Relaxed structures: K2Ca2PAs

In K2Ca2PAs, every P atom was replaced by Sb or Bi. Each began in the structure of K2Ca2PAs, and the atoms and the lattice relaxed within its symmetry.

K2Ca2PAs (P4mm), relaxed in PBEsol (Quantum ESPRESSO):
{"group": "P4mm", "cell": {"a": 5.018, "c": 7.495}, "sites": [["As", "1a", 0, 0, 0.4308], ["Ca", "2c", 0, 0.5, 0.6291], ["K", "1a", 0, 0, 0], ["K", "1b", 0.5, 0.5, 0.2453], ["P", "1b", 0.5, 0.5, 0.8117]]}

K2Ca2PAs (P4mm), relaxed in rMS-RPBEl (VASP):
{"group": "P4mm", "cell": {"a": 5.164, "c": 7.751}, "sites": [["As", "1a", 0, 0, 0.4342], ["Ca", "2c", 0, 0.5, 0.6279], ["K", "1a", 0, 0, 0.0028], ["K", "1b", 0.5, 0.5, 0.245], ["P", "1b", 0.5, 0.5, 0.8082]]}

K2Ca2SbAs (P4mm), relaxed in PBEsol (Quantum ESPRESSO):
{"group": "P4mm", "cell": {"a": 5.161, "c": 7.917}, "sites": [["As", "1a", 0, 0, 0.4332], ["Ca", "2c", 0, 0.5, 0.6126], ["K", "1a", 0, 0, 0.9995], ["K", "1b", 0.5, 0.5, 0.2579], ["Sb", "1b", 0.5, 0.5, 0.8303]]}

K2Ca2SbAs (P4mm), relaxed in r2SCAN (VASP):
{"group": "P4mm", "cell": {"a": 5.217, "c": 8.003}, "sites": [["As", "1a", 0, 0, 0.4332], ["Ca", "2c", 0, 0.5, 0.6125], ["K", "1a", 0, 0, 0.0007], ["K", "1b", 0.5, 0.5, 0.2577], ["Sb", "1b", 0.5, 0.5, 0.8296]]}

K2Ca2BiAs (P4mm), relaxed in PBEsol (Quantum ESPRESSO):
{"group": "P4mm", "cell": {"a": 5.193, "c": 8.014}, "sites": [["As", "1a", 0, 0, 0.4336], ["Bi", "1b", 0.5, 0.5, 0.8342], ["Ca", "2c", 0, 0.5, 0.609], ["K", "1a", 0, 0, 0.0003], ["K", "1b", 0.5, 0.5, 0.26]]}

K2Ca2BiAs (P4mm), relaxed in rMS-RPBEl (VASP):
{"group": "P4mm", "cell": {"a": 5.348, "c": 8.298}, "sites": [["As", "1a", 0, 0, 0.4379], ["Bi", "1b", 0.5, 0.5, 0.8305], ["Ca", "2c", 0, 0.5, 0.6103], ["K", "1a", 0, 0, 0.9997], ["K", "1b", 0.5, 0.5, 0.2574]]}
